Relaxed structures: Ga2O3

In Ga2O3, one Ga atom in 16 was replaced by Al or Pb. All runs used one cell of 40 atoms, in which the atoms and the lattice relaxed.

Al substituting for Ga in Ga2O3 (R-3c), 1 in 16, relaxed in PBE (Quantum ESPRESSO):
{"group": "R3", "cell": {"a": 10.091, "c": 13.595}, "sites": [["Al", "3a", 0, 0, 0.1488], ["Ga", "3a", 0, 0, 0.3567], ["Ga", "3a", 0, 0, 0.6436], ["Ga", "3a", 0, 0, 0.8556], ["Ga", "9b", 0.0018, 0.5012, 0.8556], ["Ga", "9b", 0.1661, 0.3336, 0.9774], ["Ga", "9b", 0.1663, 0.3334, 0.4779], ["Ga", "9b", 0.1671, 0.831, 0.6903], ["O", "9b", 0.0006, 0.8482, 0.7499], ["O", "9b", 0.0144, 0.182, 0.5828], ["O", "9b", 0.0145, 0.8398, 0.085], ["O", "9b", 0.0154, 0.6814, 0.5839], ["O", "9b", 0.0158, 0.3341, 0.0823], ["O", "9b", 0.1495, 0.0018, 0.2476], ["O", "9b", 0.1659, 0.682, 0.0829], ["O", "9b", 0.1663, 0.4847, 0.5828]]}

Pb substituting for Ga in Ga2O3 (R-3c), 1 in 16, relaxed in PBE (Quantum ESPRESSO):
{"group": "R3", "cell": {"a": 10.256, "c": 13.762}, "sites": [["Ga", "3a", 0, 0, 0.3572], ["Ga", "3a", 0, 0, 0.6467], ["Ga", "3a", 0, 0, 0.8569], ["Ga", "9b", 0.0081, 0.5018, 0.3535], ["Ga", "9b", 0.1644, 0.8294, 0.9752], ["Ga", "9b", 0.1649, 0.8313, 0.476], ["Ga", "9b", 0.1692, 0.3419, 0.1894], ["O", "9b", 0.0019, 0.348, 0.7539], ["O", "9b", 0.0035, 0.6531, 0.2468], ["O", "9b", 0.0047, 0.1613, 0.2558], ["O", "9b", 0.0169, 0.8071, 0.078], ["O", "9b", 0.0172, 0.1808, 0.5854], ["O", "9b", 0.1501, 0.1481, 0.7508], ["O", "9b", 0.168, 0.4864, 0.5866], ["O", "9b", 0.1702, 0.6792, 0.0848], ["Pb", "3a", 0, 0, 0.1301]]}
